Relaxed structures: K2CO3

In K2CO3, every K atom was replaced by Li or Ag. Each began in the structure of K2CO3, and the atoms and the lattice relaxed within its symmetry.

K2CO3 (C2/c), relaxed in PBE (VASP):
{"group": "C2/c", "cell": {"a": 5.693, "b": 10.119, "c": 6.986, "beta": 99.42}, "sites": [["C", "4e", 0, 0.3315, 0.75], ["K", "4a", 0, 0, 0], ["K", "4e", 0, 0.3351, 0.25], ["O", "4e", 0, 0.2025, 0.75], ["O", "8f", 0.1765, 0.3958, 0.6951]]}

K2CO3 (C2/c), relaxed in PBEsol+D3(BJ) (SIESTA):
{"group": "C2/c", "cell": {"a": 5.489, "b": 9.87, "c": 6.635, "beta": 102.03}, "sites": [["C", "4e", 0, 0.3326, 0.75], ["K", "4a", 0, 0, 0], ["K", "4e", 0, 0.3323, 0.25], ["O", "4e", 0, 0.2001, 0.75], ["O", "8f", 0.1726, 0.3985, 0.6809]]}

Li2CO3 (C2/c), unstable to distortion according to a learned potential, relaxed in PBE (VASP):
{"group": "C2/c", "cell": {"a": 4.872, "b": 8.669, "c": 5.333, "beta": 105.52}, "sites": [["C", "4e", 0, 0.3187, 0.75], ["Li", "4a", 0, 0, 0], ["Li", "4e", 0, 0.3889, 0.25], ["O", "4e", 0, 0.1698, 0.75], ["O", "8f", 0.1861, 0.3957, 0.6645]]}

Li2CO3 (C2/c), unstable to distortion according to a learned potential, relaxed in PBEsol+D3(BJ) (SIESTA) (doubtful: it relaxed to a cell whose proportions differ from the given one's by over 8%):
{"group": "C2/c", "cell": {"a": 4.572, "b": 8.866, "c": 5.253, "beta": 110.26}, "sites": [["C", "4e", 0, 0.3125, 0.75], ["Li", "4a", 0, 0, 0], ["Li", "4e", 0, 0.3137, 0.25], ["O", "4e", 0, 0.1649, 0.75], ["O", "8f", 0.1892, 0.3831, 0.6555]]}

Ag2CO3 (C2/c), unstable to distortion according to a learned potential, relaxed in PBE (VASP):
{"group": "C2/c", "cell": {"a": 7.763, "b": 9.495, "c": 6.257, "beta": 127.74}, "sites": [["Ag", "4d", 0.25, 0.25, 0.5], ["Ag", "4e", 0, 0.0577, 0.75], ["C", "4e", 0, 0.4668, 0.75], ["O", "4e", 0, 0.3938, 0.25], ["O", "8f", 0.18, 0.3988, 0.8998]]}

Ag2CO3 (C2/c), held on the lattice of K2CO3, relaxed in PBE (VASP):
{"group": "C2/c", "cell": {"a": 5.693, "b": 10.119, "c": 6.986, "beta": 99.42}, "sites": [["Ag", "4a", 0, 0, 0], ["Ag", "4e", 0, 0.4548, 0.25], ["C", "4e", 0, 0.2648, 0.75], ["O", "4e", 0, 0.1296, 0.75], ["O", "8f", 0.1852, 0.3243, 0.711]]}
